Relaxed structures: PbLi2Sn

Films of PbLi2Sn with (110) faces were cut to different thicknesses. Each has the bulk's composition, and bare surfaces. The in-plane lattice was held at the bulk's, and all atoms relaxed.

The (110) surface of PbLi2Sn (Fm-3m), 5.0 Å film, relaxed in PBE (Quantum ESPRESSO):
8
Lattice="4.9657 0 0 0 7.0225 0 0 0 15.4822" pbc="T T F"
Li 0 1.889 6.385
Li 0 5.134 6.385
Pb 2.483 0 6.573
Sn 2.483 3.511 6.858
Sn 0 0 8.624
Pb 0 3.511 8.91
Li 2.483 1.622 9.097
Li 2.483 5.4 9.097

The (110) surface of PbLi2Sn (Fm-3m), 7.4 Å film, relaxed in PBE (Quantum ESPRESSO):
12
Lattice="4.9657 0 0 0 7.0225 0 0 0 17.9643" pbc="T T F"
Pb 2.483 0 6.347
Li 0 1.827 6.542
Sn 2.483 3.511 6.545
Li 0 5.196 6.542
Sn 0 0 8.982
Li 2.483 1.655 8.982
Pb 0 3.511 8.982
Li 2.483 5.367 8.982
Li 0 1.827 11.422
Sn 2.483 3.511 11.419
Li 0 5.196 11.422
Pb 2.483 0 11.618

The (110) surface of PbLi2Sn (Fm-3m), 9.9 Å film, relaxed in PBE (Quantum ESPRESSO):
16
Lattice="4.9657 0 0 0 7.0225 0 0 0 20.4465" pbc="T T F"
Li 0 1.845 6.352
Li 0 5.177 6.352
Pb 2.483 0 6.578
Sn 2.483 3.511 6.667
Sn 0 0 8.695
Pb 0 3.511 8.785
Li 2.483 1.751 9.177
Li 2.483 5.272 9.177
Li 0 1.761 11.27
Li 0 5.262 11.27
Pb 2.483 0 11.661
Sn 2.483 3.511 11.752
Sn 0 0 13.78
Pb 0 3.511 13.868
Li 2.483 1.666 14.095
Li 2.483 5.356 14.095
